Relaxed structures: SbGaS2Te

Hydrostatic pressure was applied to SbGaS2Te. The atoms and the lattice relaxed at each pressure.

SbGaS2Te (Imm2), unstable to distortion according to a learned potential, relaxed in r2SCAN (VASP):
{"group": "Imm2", "cell": {"a": 7.264, "b": 8.893, "c": 9.603}, "sites": [["Ga", "4c", 0.2125, 0, 0.1664], ["S", "4c", 0.226, 0, 0.4033], ["S", "4d", 0, 0.2014, 0.1372], ["Sb", "4d", 0, 0.2847, 0.883], ["Te", "2a", 0, 0, 0.7469], ["Te", "2b", 0, 0.5, 0.5066]]}

SbGaS2Te (Imm2), unstable to distortion according to a learned potential, relaxed in PBEsol (VASP):
{"group": "Imm2", "cell": {"a": 7.134, "b": 8.872, "c": 9.241}, "sites": [["Ga", "4c", 0.2121, 0.5, 0.1636], ["S", "4c", 0.2225, 0.5, 0.4114], ["S", "4d", 0, 0.2953, 0.1418], ["Sb", "4d", 0, 0.2104, 0.879], ["Te", "2a", 0, 0, 0.4943], ["Te", "2b", 0, 0.5, 0.7473]]}

SbGaS2Te (Imm2), at 1 GPa, relaxed in r2SCAN (VASP):
{"group": "Imm2", "cell": {"a": 7.159, "b": 8.879, "c": 9.288}, "sites": [["Ga", "4c", 0.2128, 0.5, 0.1642], ["S", "4c", 0.2254, 0.5, 0.4099], ["S", "4d", 0, 0.2961, 0.1407], ["Sb", "4d", 0, 0.2124, 0.8801], ["Te", "2a", 0, 0, 0.4957], ["Te", "2b", 0, 0.5, 0.7476]]}

SbGaS2Te (Imm2), at 1 GPa, relaxed in PBEsol (VASP):
{"group": "Imm2", "cell": {"a": 6.995, "b": 8.921, "c": 8.892}, "sites": [["Ga", "4c", 0.2127, 0, 0.1593], ["S", "4c", 0.2235, 0, 0.4186], ["S", "4d", 0, 0.2068, 0.1474], ["Sb", "4d", 0, 0.2929, 0.8767], ["Te", "2a", 0, 0, 0.7511], ["Te", "2b", 0, 0.5, 0.4781]]}

SbGaS2Te (Imm2), at 2 GPa, relaxed in r2SCAN (VASP):
{"group": "Imm2", "cell": {"a": 7.057, "b": 8.884, "c": 9.049}, "sites": [["Ga", "4c", 0.2132, 0, 0.162], ["S", "4c", 0.2254, 0, 0.4148], ["S", "4d", 0, 0.2058, 0.1438], ["Sb", "4d", 0, 0.2897, 0.878], ["Te", "2a", 0, 0, 0.7498], ["Te", "2b", 0, 0.5, 0.4861]]}

SbGaS2Te (Imm2), at 2 GPa, relaxed in PBEsol (VASP):
{"group": "Imm2", "cell": {"a": 6.874, "b": 8.986, "c": 8.616}, "sites": [["Ga", "4c", 0.2125, 0.5, 0.1548], ["S", "4c", 0.2252, 0.5, 0.4242], ["S", "4d", 0, 0.2917, 0.1523], ["Sb", "4d", 0, 0.2045, 0.8746], ["Te", "2a", 0, 0, 0.4647], ["Te", "2b", 0, 0.5, 0.7569]]}

SbGaS2Te (Imm2), at 3 GPa, relaxed in r2SCAN (VASP):
{"group": "Imm2", "cell": {"a": 6.967, "b": 8.892, "c": 8.85}, "sites": [["Ga", "4c", 0.2133, 0.5, 0.1594], ["S", "4c", 0.2256, 0.5, 0.4188], ["S", "4d", 0, 0.2925, 0.1468], ["Sb", "4d", 0, 0.2081, 0.8765], ["Te", "2a", 0, 0, 0.4773], ["Te", "2b", 0, 0.5, 0.753]]}

SbGaS2Te (Imm2), at 3 GPa, relaxed in PBEsol (VASP):
{"group": "Imm2", "cell": {"a": 6.785, "b": 9.023, "c": 8.409}, "sites": [["Ga", "4c", 0.2115, 0, 0.1509], ["S", "4c", 0.2263, 0, 0.4283], ["S", "4d", 0, 0.2098, 0.1562], ["Sb", "4d", 0, 0.2978, 0.8727], ["Te", "2a", 0, 0, 0.7617], ["Te", "2b", 0, 0.5, 0.4554]]}

SbGaS2Te (Imm2), at 4 GPa, relaxed in r2SCAN (VASP):
{"group": "Imm2", "cell": {"a": 6.886, "b": 8.899, "c": 8.692}, "sites": [["Ga", "4c", 0.213, 0, 0.1573], ["S", "4c", 0.2259, 0, 0.4222], ["S", "4d", 0, 0.2091, 0.1492], ["Sb", "4d", 0, 0.2935, 0.8749], ["Te", "2a", 0, 0, 0.7558], ["Te", "2b", 0, 0.5, 0.4703]]}

SbGaS2Te (Imm2), at 4 GPa, relaxed in PBEsol (VASP):
{"group": "Imm2", "cell": {"a": 6.716, "b": 9.058, "c": 8.229}, "sites": [["Ga", "4c", 0.2102, 0, 0.1474], ["S", "4c", 0.2277, 0, 0.432], ["S", "4d", 0, 0.2108, 0.1597], ["Sb", "4d", 0, 0.2996, 0.8708], ["Te", "2a", 0, 0, 0.7654], ["Te", "2b", 0, 0.5, 0.448]]}
